Relaxed structures: AlBAs2

A uniaxial stress strained AlBAs2 along [0001]. Positive strain is tensile. Indices refer to the conventional cell of the ordered crystal (R3m). On the cubic axes of the simpler crystal in which B and Al aren't told apart, [0001] is of the type <111>. The atoms and the rest of the lattice relaxed, so that the only stress is the imposed one.

AlBAs2 (R3m), -1.5% uniaxial strain along [0001], relaxed in LDA (VASP):
{"group": "R3m", "cell": {"a": 3.667, "c": 18.222}, "sites": [["Al", "3a", 0, 0, 0.4989], ["As", "3a", 0, 0, 0.3661], ["As", "3a", 0, 0, 0.8864], ["B", "3a", 0, 0, 0.9986]]}

AlBAs2 (R3m), +1.5% uniaxial strain along [0001], relaxed in LDA (VASP):
{"group": "R3m", "cell": {"a": 3.644, "c": 18.777}, "sites": [["Al", "3a", 0, 0, 0.5015], ["As", "3a", 0, 0, 0.1126], ["As", "3a", 0, 0, 0.6337], ["B", "3a", 0, 0, 0.0021]]}

AlBAs2 (R3m), +3% uniaxial strain along [0001], relaxed in LDA (VASP):
{"group": "R3m", "cell": {"a": 3.634, "c": 19.055}, "sites": [["Al", "3a", 0, 0, 0.5016], ["As", "3a", 0, 0, 0.1122], ["As", "3a", 0, 0, 0.6337], ["B", "3a", 0, 0, 0.0024]]}

AlBAs2 (R3m), +3% uniaxial strain along [0001], relaxed in PW91 (GPAW):
{"group": "R3m", "cell": {"a": 3.699, "c": 19.277}, "sites": [["Al", "3a", 0, 0, 0.4989], ["As", "3a", 0, 0, 0.3664], ["As", "3a", 0, 0, 0.8873], ["B", "3a", 0, 0, 0.9974]]}

AlBAs2 (R3m), +3% uniaxial strain along [0001], relaxed in r2SCAN (VASP):
{"group": "R3m", "cell": {"a": 3.676, "c": 19.128}, "sites": [["Al", "3a", 0, 0, 0.501], ["As", "3a", 0, 0, 0.1131], ["As", "3a", 0, 0, 0.6333], ["B", "3a", 0, 0, 0.0026]]}

AlBAs2 (R3m), +3% uniaxial strain along [0001], other dimensions held, relaxed in LDA (VASP):
{"group": "R3m", "cell": {"a": 3.654, "c": 19.055}, "sites": [["Al", "3a", 0, 0, 0.5014], ["As", "3a", 0, 0, 0.1124], ["As", "3a", 0, 0, 0.6337], ["B", "3a", 0, 0, 0.0025]]}
